Computed properties of MoPb3O8 (Immm)

MoPb3O8 was derived from PbO2 (P42/mnm) by replacing 25% of the Pb by Mo in an ordered pattern.

How was it computed?
VASP relaxed the cell in r2SCAN, with PBE PAW potentials (O, Mo_sv, Pb_d), a 520 eV cutoff, Gaussian smearing of 0.1 eV. That geometry also served for the hybrid HSE06 (VASP). A copy was also relaxed with the machine-learned potential SevenNet-l3i5.

Computing times, on virtual CPUs of a shared Intel Xeon server
Method | k-points | One run
r2SCAN (VASP) | 6×6×6 | not given
SCAN+rVV10 (VASP) | 6×6×6 | not given
HSE06 (VASP) | 6×6×6 | not given
SevenNet-l3i5 | n/a | under 1 s on 1 CPU
PBEsol+DMFT (w2dynamics) | 6×6×6 | 16 min on 8 CPUs
One run is the wall time to compute the 12-atom cell from scratch, at fixed geometry with those k-points, plus any analysis of its bands, orbitals and charges, which differs between methods. HSE06 (VASP) takes its exact exchange from every second k-point along each axis. DMFT's k-points and times are for primitive cells, which can have fewer atoms, and one run covers its bands and all the iterations of its loop.

A machine-learned potential finds that this structure, once disturbed, distorts and gains at least 35 meV per atom. HSE06 tends to make a metal's bands too wide and its moments too large, so a GGA is often nearer to measurement. The density of states is a broadened average over interpolated bands, and can be 20% or more from the value at the Fermi level itself.

Where are the atoms?
The crystal is orthorhombic (Immm). Its primitive cell in POSCAR format:
MoPb3O8
1.0
4.9952 -0.033 3.4083
-0.033 4.9952 3.4083
-4.9952 0.033 3.4083
O Mo Pb
8 1 3
Direct
0 0.291 0.709
0.5 0.3053 0.1947
0 0.709 0.291
0.5 0.6947 0.8053
0.9734 0.8193 0.7927
0.388 0.8193 0.2073
0.612 0.1807 0.7927
0.0266 0.1807 0.2073
0 0 0
0.5 0 0.5
0.2524 0.5 0.7524
0.7476 0.5 0.2476

What does the calculation predict?
Property | Method and value
Formation energy (eV/atom) | r2SCAN gives −1.332
Volume per atom (Å³) | r2SCAN gives 14.17, SevenNet-l3i5 gives 14.73
Bulk modulus (GPa) | SevenNet-l3i5 gives 88
Density of states within 0.4 eV of E_F (states/eV per atom) | r2SCAN gives 0.22, HSE06 gives 0.16

It has no band gap in r2SCAN, and the states at the Fermi level are mainly O p, Pb s and Mo d. It has none in HSE06 either. Dynamical mean-field theory (PBEsol+DMFT in w2dynamics; U = 3.7 eV and J = 0.53 eV on Mo d; a static U of 8 eV on O p) describes the paramagnet at 600 K. Such results depend on U and J, and some true Mott insulators stay metals. The paramagnet is a Fermi liquid. It has a mass enhancement of 1.0 and no large unscreened d moment.

What is known of its stability?
At 0 K, SevenNet-l3i5 finds it unstable, with imaginary vibration at the zone centre (down to 89i cm⁻¹).